Relaxed structures: IrPtAl2

In IrPtAl2, every Ir atom was replaced by Cu, Ru or Rh. Each began in the structure of IrPtAl2, and the atoms and the lattice relaxed within its symmetry.

IrPtAl2 (Pmmm), relaxed in PBEsol (our DFT code):
{"group": "Pmmm", "cell": {"a": 2.905, "b": 3.338, "c": 5.716}, "sites": [["Al", "2t", 0.5, 0.5, 0.2428], ["Ir", "1a", 0, 0, 0], ["Pt", "1c", 0, 0, 0.5]]}

IrPtAl2 (Pmmm), relaxed in LDA (VASP):
{"group": "Pmmm", "cell": {"a": 2.897, "b": 3.317, "c": 5.693}, "sites": [["Al", "2t", 0.5, 0.5, 0.2432], ["Ir", "1a", 0, 0, 0], ["Pt", "1c", 0, 0, 0.5]]}

IrPtAl2 (Pmmm), relaxed in r2SCAN+SOC (our DFT code):
{"group": "Pmmm", "cell": {"a": 2.908, "b": 3.342, "c": 5.725}, "sites": [["Al", "2t", 0.5, 0.5, 0.2429], ["Ir", "1a", 0, 0, 0], ["Pt", "1c", 0, 0, 0.5]]}

IrPtAl2 (Pmmm), relaxed in mBEEF (VASP):
{"group": "Pmmm", "cell": {"a": 2.896, "b": 3.296, "c": 5.682}, "sites": [["Al", "2t", 0.5, 0.5, 0.2439], ["Ir", "1a", 0, 0, 0], ["Pt", "1c", 0, 0, 0.5]]}

IrPtAl2 (Pmmm), relaxed in HSE06 (our DFT code):
{"group": "Pmmm", "cell": {"a": 2.879, "b": 3.376, "c": 5.706}, "sites": [["Al", "2t", 0.5, 0.5, 0.2399], ["Ir", "1a", 0, 0, 0], ["Pt", "1c", 0, 0, 0.5]]}

IrPtAl2 (Pmmm), relaxed in optB88-vdW (SIESTA):
{"group": "Pmmm", "cell": {"a": 2.957, "b": 3.382, "c": 5.802}, "sites": [["Al", "2t", 0.5, 0.5, 0.2425], ["Ir", "1a", 0, 0, 0], ["Pt", "1c", 0, 0, 0.5]]}

CuPtAl2 (Pmmm), relaxed in PBEsol (our DFT code):
{"group": "Pmmm", "cell": {"a": 3.023, "b": 3.144, "c": 5.749}, "sites": [["Al", "2t", 0.5, 0.5, 0.2432], ["Cu", "1a", 0, 0, 0], ["Pt", "1c", 0, 0, 0.5]]}

CuPtAl2 (Pmmm), relaxed in LDA (VASP):
{"group": "Pmmm", "cell": {"a": 3.004, "b": 3.131, "c": 5.698}, "sites": [["Al", "2t", 0.5, 0.5, 0.2424], ["Cu", "1a", 0, 0, 0], ["Pt", "1c", 0, 0, 0.5]]}

CuPtAl2 (Pmmm), relaxed in r2SCAN+SOC (our DFT code):
{"group": "Pmmm", "cell": {"a": 3.018, "b": 3.131, "c": 5.795}, "sites": [["Al", "2t", 0.5, 0.5, 0.2435], ["Cu", "1a", 0, 0, 0], ["Pt", "1c", 0, 0, 0.5]]}

CuPtAl2 (Pmmm), relaxed in mBEEF (VASP):
{"group": "Pmmm", "cell": {"a": 2.995, "b": 3.108, "c": 5.78}, "sites": [["Al", "2t", 0.5, 0.5, 0.2453], ["Cu", "1a", 0, 0, 0], ["Pt", "1c", 0, 0, 0.5]]}

CuPtAl2 (Pmmm), relaxed in HSE06 (our DFT code):
{"group": "Pmmm", "cell": {"a": 2.994, "b": 3.124, "c": 5.915}, "sites": [["Al", "2t", 0.5, 0.5, 0.2459], ["Cu", "1a", 0, 0, 0], ["Pt", "1c", 0, 0, 0.5]]}

RuPtAl2 (started in Pmmm), relaxed in PBEsol (our DFT code):
{"group": "P4/mmm", "cell": {"a": 3.041, "c": 5.883}, "sites": [["Al", "2h", 0.5, 0.5, 0.2344], ["Pt", "1b", 0, 0, 0.5], ["Ru", "1a", 0, 0, 0]]}

RuPtAl2 (Pmmm), relaxed in LDA (VASP):
{"group": "Pmmm", "cell": {"a": 3.018, "b": 3.034, "c": 5.852}, "sites": [["Al", "2t", 0.5, 0.5, 0.2345], ["Pt", "1c", 0, 0, 0.5], ["Ru", "1a", 0, 0, 0]]}

RuPtAl2 (Pmmm), relaxed in r2SCAN+SOC (our DFT code):
{"group": "Pmmm", "cell": {"a": 3.037, "b": 3.052, "c": 5.896}, "sites": [["Al", "2t", 0.5, 0.5, 0.2343], ["Pt", "1c", 0, 0, 0.5], ["Ru", "1a", 0, 0, 0]]}

RuPtAl2 (Pmmm), relaxed in mBEEF (VASP):
{"group": "Pmmm", "cell": {"a": 3.017, "b": 3.034, "c": 5.85}, "sites": [["Al", "2t", 0.5, 0.5, 0.2362], ["Pt", "1c", 0, 0, 0.5], ["Ru", "1a", 0, 0, 0]]}

RuPtAl2 (Pmmm), relaxed in HSE06 (our DFT code):
{"group": "Pmmm", "cell": {"a": 3.03, "b": 3.04, "c": 5.898}, "sites": [["Al", "2t", 0.5, 0.5, 0.2319], ["Pt", "1c", 0, 0, 0.5], ["Ru", "1a", 0, 0, 0]]}

RuPtAl2 (Pmmm), relaxed in optB88-vdW (SIESTA):
{"group": "Pmmm", "cell": {"a": 3.088, "b": 3.092, "c": 5.971}, "sites": [["Al", "2t", 0.5, 0.5, 0.2347], ["Pt", "1c", 0, 0, 0.5], ["Ru", "1a", 0, 0, 0]]}

RhPtAl2 (Pmmm), relaxed in LDA (VASP):
{"group": "Pmmm", "cell": {"a": 2.891, "b": 3.282, "c": 5.695}, "sites": [["Al", "2t", 0.5, 0.5, 0.2421], ["Pt", "1c", 0, 0, 0.5], ["Rh", "1a", 0, 0, 0]]}

RhPtAl2 (Pmmm), relaxed in HSE06 (our DFT code):
{"group": "Pmmm", "cell": {"a": 2.9, "b": 3.309, "c": 5.723}, "sites": [["Al", "2t", 0.5, 0.5, 0.2406], ["Pt", "1c", 0, 0, 0.5], ["Rh", "1a", 0, 0, 0]]}

RhPtAl2 (Pmmm), relaxed in optB88-vdW (SIESTA):
{"group": "Pmmm", "cell": {"a": 2.974, "b": 3.328, "c": 5.822}, "sites": [["Al", "2t", 0.5, 0.5, 0.2424], ["Pt", "1c", 0, 0, 0.5], ["Rh", "1a", 0, 0, 0]]}

CuPtAl2 (Pmmm), held on the lattice of IrPtAl2, relaxed in r2SCAN (our DFT code):
{"group": "Pmmm", "cell": {"a": 2.921, "b": 3.326, "c": 5.735}, "sites": [["Al", "2t", 0.5, 0.5, 0.2448], ["Cu", "1a", 0, 0, 0], ["Pt", "1c", 0, 0, 0.5]]}

CuPtAl2 (Pmmm), held on the lattice of IrPtAl2, relaxed in PBEsol (our DFT code):
{"group": "Pmmm", "cell": {"a": 2.905, "b": 3.338, "c": 5.716}, "sites": [["Al", "2t", 0.5, 0.5, 0.2441], ["Cu", "1a", 0, 0, 0], ["Pt", "1c", 0, 0, 0.5]]}

CuPtAl2 (Pmmm), held on the lattice of IrPtAl2, relaxed in LDA (VASP):
{"group": "Pmmm", "cell": {"a": 2.897, "b": 3.316, "c": 5.694}, "sites": [["Al", "2t", 0.5, 0.5, 0.2435], ["Cu", "1a", 0, 0, 0], ["Pt", "1c", 0, 0, 0.5]]}

CuPtAl2 (Pmmm), held on the lattice of IrPtAl2, relaxed in r2SCAN+SOC (our DFT code):
{"group": "Pmmm", "cell": {"a": 2.908, "b": 3.342, "c": 5.725}, "sites": [["Al", "2t", 0.5, 0.5, 0.2448], ["Cu", "1a", 0, 0, 0], ["Pt", "1c", 0, 0, 0.5]]}

CuPtAl2 (Pmmm), held on the lattice of IrPtAl2, relaxed in mBEEF (VASP):
{"group": "Pmmm", "cell": {"a": 2.896, "b": 3.297, "c": 5.682}, "sites": [["Al", "2t", 0.5, 0.5, 0.246], ["Cu", "1a", 0, 0, 0], ["Pt", "1c", 0, 0, 0.5]]}

CuPtAl2 (Pmmm), held on the lattice of IrPtAl2, relaxed in HSE06 (our DFT code):
{"group": "Pmmm", "cell": {"a": 2.879, "b": 3.376, "c": 5.705}, "sites": [["Al", "2t", 0.5, 0.5, 0.2461], ["Cu", "1a", 0, 0, 0], ["Pt", "1c", 0, 0, 0.5]]}

CuPtAl2 (Pmmm), held on the lattice of IrPtAl2, relaxed in optB88-vdW (SIESTA):
{"group": "Pmmm", "cell": {"a": 2.957, "b": 3.382, "c": 5.801}, "sites": [["Al", "2t", 0.5, 0.5, 0.2438], ["Cu", "1a", 0, 0, 0], ["Pt", "1c", 0, 0, 0.5]]}
